Tetragonal Pr2SnGe2 from first principles

This crystal was built from Pr2InGe2 (P4/mbm) by replacing In by Sn.

The geometry is from PBEsol (VASP, 500 eV cutoff) under symmetry constraints. Values from the machine-learned potential MACE-MPA-0 and r2SCAN (VASP) follow a separate relaxation.

Computing times, on virtual CPUs of a shared Intel Xeon server
Method | k-points | One run
PBEsol (VASP) | 4×4×7 | 9.3 min on 16 CPUs
r2SCAN (VASP) | 4×4×7 | 30 min on 16 CPUs
MACE-MPA-0 | n/a | under 1 s on 1 CPU
One run is the wall time to compute the 10-atom cell from scratch, at fixed geometry with those k-points, plus any analysis of its bands, orbitals and charges, which differs between methods.

PBEsol: Without U the 4f levels lie too near the Fermi level. r2SCAN: Without U the 4f levels lie too near the Fermi level. The density of states is a broadened average over interpolated bands, and can be 20% or more from the value at the Fermi level itself. The spins were started parallel, and another order may lie lower. A review of the runs doubts the formation energy, spin moment per atom and density of states from PBEsol (VASP), as the run may have ended in a false, metastable or unconverged electronic or spin state.

data_Pr2SnGe2
_symmetry_space_group_name_H-M 'P4/mbm'
_symmetry_Int_Tables_number 127
_cell_length_a 7.394
_cell_length_b 7.394
_cell_length_c 4.342
_cell_angle_alpha 90
_cell_angle_beta 90
_cell_angle_gamma 90
loop_
_atom_site_label
_atom_site_fract_x
_atom_site_fract_y
_atom_site_fract_z
Ge1 0.3798 0.1202 0
Sn1 0 0 0
Pr1 0.1786 0.3214 0.5

At 0 K, MACE-MPA-0 finds it unstable against strain.

Property | PBEsol | MACE-MPA-0 | r2SCAN
Formation energy (eV/atom) | −0.742 | −0.761 | n/a
Spin moment per atom (μB) | 0.92 | n/a | 1.01
Volume per atom (Å³) | 23.74 | 25.55 | 25.64
Density of states within 0.4 eV of E_F (states/eV per atom) | 2.84 | n/a | 1.25

It has no band gap in PBEsol, and the states at the Fermi level are mainly Pr f. With 6×6×10 k-points in place of 4×4×7, PBEsol gives a density of states within 0.4 eV of E_F of 3.30 states/eV per atom.